Computed properties of MnCr6Al6 (Immm)

MnCr6Al6 was modelled from MnFe6Ga6 (Immm) by replacing Fe by Cr, then replacing Ga by Al.

The geometry is from r2SCAN (VASP, 500 eV cutoff) under symmetry constraints. Single-point runs followed with PBEsol+SOC (VASP). Values from PBEsol (VASP) and the machine-learned potential PET-OMat-S follow a separate relaxation.

Computing times, on virtual CPUs of a shared Intel Xeon server
Method | k-points | One run
r2SCAN (VASP) | 7×7×7 | not given
PBEsol (VASP) | 7×7×7 | not given
PBEsol+SOC (VASP) | 7×7×7 | not given
SCAN (VASP) | 7×7×7 | not given
PET-OMat-S | n/a | under 1 s on 1 CPU
PBEsol+DMFT (w2dynamics) | 8×8×8 | 9.3 min on 16 CPUs
One run is the wall time to compute the 13-atom cell from scratch, at fixed geometry with those k-points, plus any analysis of its bands, orbitals and charges, which differs between methods. DMFT's k-points and times are for primitive cells, which can have fewer atoms, and one run covers its bands and all the iterations of its loop.

r2SCAN tends to overstate a metal's moments. The formation energy's elemental references include antiferromagnetic fcc Mn. The density of states is a broadened average over interpolated bands, and can be 20% or more from the value at the Fermi level itself. The spins were started parallel, and another order may lie lower.

Property | r2SCAN | PBEsol | PBEsol+SOC | PET-OMat-S
Formation energy (eV/atom) | 0.138 | 0.088 | n/a | 0.052
Spin moment per atom (μB) | 0.34 | 0.29 | 0.30 | n/a
Volume per atom (Å³) | 13.97 | 13.72 | n/a | 14.10
Bulk modulus (GPa) | n/a | n/a | n/a | 132
Density of states within 0.4 eV of E_F (states/eV per atom) | 0.65 | 0.84 | 0.84 | n/a

It has no band gap in r2SCAN, and the states at the Fermi level are mainly Cr d. With 9×9×9 k-points in place of 7×7×7, r2SCAN gives a formation energy of 0.116 eV/atom and a spin moment per atom of 0.41 μB. r2SCAN in the program GPAW has no result, as it didn't converge within the allowed steps. OFR2 in the program VASP has no result, as it failed a test of convergence. Dynamical mean-field theory (PBEsol+DMFT in w2dynamics; U = 4.5 eV and J = 0.7 eV on Cr d; U = 6 eV and J = 0.76 eV on Mn d) describes the paramagnet at 600 K. Such results depend on U and J. The paramagnet is a metal whose carriers scatter off the localised d electrons of Mn, so no mass enhancement is given. It has unscreened d moments of up to 3.4 μB.

At 0 K, PET-OMat-S finds no imaginary vibration at the zone centre. In r2SCAN it is unstable against its elements.

The crystal is orthorhombic, Immm (No. 71), with a = 4.934 Å, b = 8.531 Å, c = 8.630 Å. Its sites are Mn 2a (0, 0, 0); Cr 4j (1/2, 0, 0.245), 8k (1/4, 1/4, 1/4); Al 4i (0, 0, 0.318), 4g (0, 0.339, 0), 4h (1/2, 0.175, 0).